Relaxed structures: CoCuAl3

In CoCuAl3, every Al atom was replaced by Ga or In. Each began in the structure of CoCuAl3, and the atoms and the lattice relaxed within its symmetry.

CoCuAl3 (P3m1), relaxed in PBE (VASP):
{"group": "P3m1", "cell": {"a": 4.081, "c": 4.941}, "sites": [["Al", "1a", 0, 0, 0.3669], ["Al", "1b", "1/3", "2/3", 0.9554], ["Al", "1c", "2/3", "1/3", 0.6577], ["Co", "1a", 0, 0, 0.8654], ["Cu", "1c", "2/3", "1/3", 0.1546]]}

CoCuGa3 (P3m1), held on the lattice of CoCuAl3, relaxed in PBE (VASP):
{"group": "P3m1", "cell": {"a": 4.081, "c": 4.941}, "sites": [["Co", "1a", 0, 0, 0.8736], ["Cu", "1c", "2/3", "1/3", 0.1515], ["Ga", "1a", 0, 0, 0.3739], ["Ga", "1b", "1/3", "2/3", 0.9528], ["Ga", "1c", "2/3", "1/3", 0.6483]]}
